Cubic Mg2FeF6 from first principles

This crystal was built from Mg2FeH6 (Fm-3m) by replacing H by F.

How was it computed?
The geometry is from r2SCAN (VASP, 520 eV cutoff) under symmetry constraints. Values from PBEsol (Quantum ESPRESSO) follow a separate relaxation.

Computing times, on virtual CPUs of a shared Intel Xeon server
Method | k-points | One run
r2SCAN (VASP) | 9×9×9 | not given
r2SCAN (GPAW) | 9×9×9 | 3.5 min on 8 CPUs
PBEsol (Quantum ESPRESSO) | 9×9×9 | not given
One run is the wall time to compute the 9-atom cell from scratch, at fixed geometry with those k-points, plus any analysis of its bands, orbitals and charges, which differs between methods.

A machine-learned potential finds that this structure, once disturbed, distorts and gains at least 662 meV per atom. r2SCAN tends to overstate a metal's moments. r2SCAN often misses the gap of magnetic compounds like this one. The density of states is a broadened average over interpolated bands, and can be 20% or more from the value at the Fermi level itself. The spins were started parallel, and another order may lie lower.

Where are the atoms?
{"space_group": "Fm-3m (No. 225)", "abc_angstrom": [7.439, 7.439, 7.439], "angles": [90, 90, 90], "sites": [["F", "24e", 0, 0, 0.2586], ["Mg", "8c", 0.25, 0.25, 0.25], ["Fe", "4a", 0, 0, 0]]}

What does the calculation predict?
Method | Formation energy (eV/atom) | Spin moment per atom (μB) | Volume per atom (Å³) | Density of states at E_F (states/eV per atom)
r2SCAN | −2.472 | 0.49 | 11.43 | 0.88
PBEsol | −2.214 | 0.49 | 11.48 | 0.85

It has no band gap in r2SCAN, and the states at the Fermi level are mainly Fe d.